Relaxed structures: ZrTi3O8

One point defect at a time was put into ZrTi3O8: O vacancy (site 2 of 8); O vacancy (site 8 of 8); Ti interstitial. The perfect cell has 24 atoms. Its lattice was held, and the atoms relaxed.

ZrTi3O8 (Pm), relaxed in r2SCAN:
{"group": "Pm", "cell": {"a": 6.04, "b": 3.799, "c": 9.194, "beta": 90.9}, "sites": [["O", "1a", 0.0254, 0, 0.5754], ["O", "1a", 0.2512, 0, 0.2617], ["O", "1a", 0.5576, 0, 0.9334], ["O", "1a", 0.7466, 0, 0.2511], ["O", "1b", 0.2237, 0.5, 0.7591], ["O", "1b", 0.4658, 0.5, 0.0947], ["O", "1b", 0.7411, 0.5, 0.715], ["O", "1b", 0.9859, 0.5, 0.4104], ["Ti", "1a", 0.0022, 0, 0.3638], ["Ti", "1a", 0.4972, 0, 0.1473], ["Ti", "1b", 0.9984, 0.5, 0.625], ["Zr", "1b", 0.5049, 0.5, 0.8629]]}

A neutral O vacancy (site 2 of 8) in ZrTi3O8 (Pm), 24-atom cell, relaxed in r2SCAN:
23
Lattice="-6.0394 3.7993 -0.0475 6.0394 3.7993 0.0475 -0.0717 -3.7993 -9.1936" pbc="T T T"
O -2.976 0 -8.36
O 3.194 0 -8.341
Ti -3.034 1.923 -7.878
Ti 3.005 1.877 -7.831
O 1.499 -1.846 -6.867
O 1.499 1.846 -6.867
O -1.538 1.906 -6.83
O 4.501 1.893 -6.783
Ti -0.04 -1.883 -5.846
Ti -0.04 1.883 -5.846
O -0.02 0 -5.41
O 0.085 3.799 -5.396
O -0.224 1.89 -3.879
O -0.224 5.709 -3.879
Ti -0.131 0 -3.413
Ti -0.022 3.799 -3.445
O 1.56 3.799 -2.566
O -1.48 3.799 -2.37
O 1.233 0 -2.266
Zr -3.108 3.799 -1.296
Zr 3.088 3.799 -1.333
O -3.152 1.868 -0.691
O 2.888 1.931 -0.643

A neutral O vacancy (site 2 of 8) in ZrTi3O8 (Pm), 24-atom cell, relaxed in PBEsol:
23
Lattice="-6.0354 3.7894 -0.0415 6.0354 3.7894 0.0415 -0.0628 -3.7894 -9.1658" pbc="T T T"
O -2.958 0 -8.336
O 3.2 0 -8.322
Ti -3.028 1.916 -7.853
Ti 3.008 1.874 -7.812
O 1.506 -1.849 -6.844
O 1.506 1.849 -6.844
O -1.529 1.899 -6.81
O 4.507 1.891 -6.769
Ti -0.033 -1.881 -5.826
Ti -0.033 1.881 -5.826
O 0.01 0 -5.394
O 0.093 3.789 -5.379
O -0.244 1.883 -3.862
O -0.244 5.695 -3.862
Ti -0.115 0 -3.415
Ti -0.019 3.789 -3.432
O 1.564 3.789 -2.56
O 1.253 0 -2.281
O -1.466 3.789 -2.346
Zr -3.097 3.789 -1.29
Zr 3.081 3.789 -1.325
O -3.168 1.864 -0.685
O 2.868 1.926 -0.644

A neutral O vacancy (site 8 of 8) in ZrTi3O8 (Pm), 24-atom cell, relaxed in r2SCAN:
23
Lattice="-6.0394 3.7993 -0.0475 6.0394 3.7993 0.0475 -0.0717 -3.7993 -9.1936" pbc="T T T"
O -2.8 0 -8.332
O 2.983 0 -8.255
Ti -3.077 1.888 -7.845
Ti 2.962 1.911 -7.797
O -4.559 1.699 -6.865
O 4.46 1.747 -6.755
O -1.58 2.052 -6.803
O 1.481 2.1 -6.818
Ti -0.065 -1.897 -5.859
Ti -0.065 1.897 -5.859
O 0.015 0 -5.447
O -0.137 1.948 -3.949
O -0.137 5.65 -3.949
Ti -0.012 0 -3.483
Ti -0.005 3.799 -3.422
O 1.527 0 -2.617
O 1.593 3.799 -2.607
O -1.362 0 -2.265
O -1.407 3.799 -2.247
Zr -3.063 3.799 -1.286
Zr 2.986 3.799 -1.236
O -3.344 1.904 -0.626
O 2.696 1.896 -0.578

A neutral O vacancy (site 8 of 8) in ZrTi3O8 (Pm), 24-atom cell, relaxed in PBEsol:
23
Lattice="-6.0354 3.7894 -0.0415 6.0354 3.7894 0.0415 -0.0628 -3.7894 -9.1658" pbc="T T T"
O -2.785 0 -8.305
O 3.001 0 -8.233
Ti -3.057 1.883 -7.818
Ti 2.978 1.907 -7.777
O -4.528 1.69 -6.825
O 4.485 1.739 -6.752
O -1.55 2.05 -6.794
O 1.508 2.1 -6.784
Ti -0.044 -1.887 -5.844
Ti -0.044 1.887 -5.844
O 0.035 0 -5.443
O -0.141 1.946 -3.937
O -0.141 5.633 -3.937
Ti -0.019 0 -3.483
Ti -0.016 3.789 -3.408
O 1.503 0 -2.589
O 1.564 3.789 -2.567
O -1.387 0 -2.286
O -1.431 3.789 -2.257
Zr -3.07 3.789 -1.276
Zr 2.983 3.789 -1.232
O -3.345 1.898 -0.617
O 2.691 1.891 -0.575

A neutral Ti interstitial in ZrTi3O8 (Pm), 24-atom cell, spin-polarized, relaxed in r2SCAN:
25
Lattice="-6.0394 3.7993 -0.0475 6.0394 3.7993 0.0475 -0.0717 -3.7993 -9.1936" pbc="T T T"
O -2.819 0 -8.49
O 3.356 0 -8.361
Ti -3.179 1.847 -7.991
Ti 2.86 1.953 -7.943
O 1.232 -1.967 -7.179
O 1.232 1.967 -7.179
O -1.758 1.816 -6.697
O 4.281 1.983 -6.65
Ti 4.135 0 -6.517
Ti -0.061 -1.845 -5.906
Ti -0.061 1.845 -5.906
O 0.089 0 -5.455
O -0.193 3.799 -5.516
O 0.083 1.907 -3.945
O 0.083 5.692 -3.945
Ti 0.245 0 -3.497
Ti 0.215 3.799 -3.493
O -4.16 3.799 -2.852
O 1.871 3.799 -2.842
O -1.068 0 -2.226
O -1.015 3.799 -2.176
Zr -2.813 3.799 -1.39
Zr 3.21 3.799 -1.375
O -3.239 1.885 -0.815
O 2.8 1.915 -0.768

A neutral Ti interstitial in ZrTi3O8 (Pm), 24-atom cell, spin-polarized, relaxed in PBEsol:
25
Lattice="-6.0354 3.7894 -0.0415 6.0354 3.7894 0.0415 -0.0628 -3.7894 -9.1658" pbc="T T T"
O -2.826 0 -8.459
O 3.336 0 -8.339
Ti -3.135 1.845 -7.972
Ti 2.9 1.945 -7.93
O 1.321 -1.933 -7.099
O 1.321 1.933 -7.099
O -1.701 1.813 -6.724
O 4.335 1.977 -6.683
Ti 4.219 0 -6.544
Ti -0.03 -1.844 -5.883
Ti -0.03 1.844 -5.883
O -0.123 3.789 -5.512
O 0.07 0 -5.442
O 0.046 1.9 -3.928
O 0.046 5.678 -3.928
Ti 0.203 0 -3.489
Ti 0.18 3.789 -3.488
O -4.205 3.789 -2.82
O 1.831 3.789 -2.817
O -1.117 0 -2.225
O -1.058 3.789 -2.174
Zr -2.842 3.789 -1.393
Zr 3.172 3.789 -1.375
O -3.254 1.883 -0.799
O 2.781 1.906 -0.757
